SrMg2Ir4Si4 (I-42m)

The starting structure is a calculated one, made by putting other elements into a structure from the Materials Project or the Crystallography Open Database and relaxing it with the learned potential PET-OMat.

Structure relaxed by r2SCAN in the program VASP. Also run on that structure: the hybrid HSE06 (VASP). Relaxed separately: PBEsol (VASP).

Computing times, on virtual CPUs of a shared Intel Xeon server
Method | k-points | One run
r2SCAN (VASP) | 6×6×6 | not given
r2SCAN (GPAW) | 6×6×6 | 6.7 min on 6 CPUs
PBEsol (VASP) | 6×6×6 | not given
mTASK (VASP) | 6×6×6 | not given
SCAN (VASP) | 6×6×6 | not given
HSE06 (VASP) | 6×6×6 | not given
sX-LDA (VASP) | 6×6×6 | not given
One run is the wall time to compute the 11-atom cell from scratch, at fixed geometry with those k-points, plus any analysis of its bands, orbitals and charges, which differs between methods. HSE06 (VASP) takes its exact exchange from every second k-point along each axis. sX-LDA (VASP) takes its exact exchange from every second k-point along each axis.

HSE06 tends to make a metal's bands too wide and its moments too large, so a GGA is often nearer to measurement. The density of states is a broadened average over interpolated bands, and can be 20% or more from the value at the Fermi level itself. The k-mesh alone can make changes of about 3% in the density of states, so its trend here is hardly resolved.

The crystal is tetragonal (I-42m). Its primitive cell in JSON:
{"lattice_angstrom": [[-3.4961, 4.0296, -3.4961], [3.4961, 4.0296, 3.4961], [3.4961, -4.0296, -3.4961]], "species": ["Mg", "Mg", "Si", "Si", "Si", "Si", "Sr", "Ir", "Ir", "Ir", "Ir"], "fractional": [[0.5, 0.0, 0.5], [0.0, 0.5, 0.5], [0.8668, 0.8668, 0.373], [0.1332, 0.5062, 0.0], [0.4938, 0.4938, 0.627], [0.5062, 0.1332, 0.0], [0.0, 0.0, 0.0], [0.5311, 0.5311, 0.3007], [0.4689, 0.7696, 0.0], [0.2304, 0.2304, 0.6993], [0.7696, 0.4689, 0.0]]}

At 0 K, the machine-learned potential PET-MAD-S 1.6 finds no imaginary vibration at the zone centre.

Method | Formation energy (eV/atom) | Volume per atom (Å³) | Density of states within 0.4 eV of E_F (states/eV per atom)
r2SCAN | −0.798 | 17.91 | 0.37
HSE06 | n/a | n/a | 0.32
PBEsol | −0.730 | 17.78 | 0.38

It has no band gap in r2SCAN. It has none in HSE06 or sX-LDA either.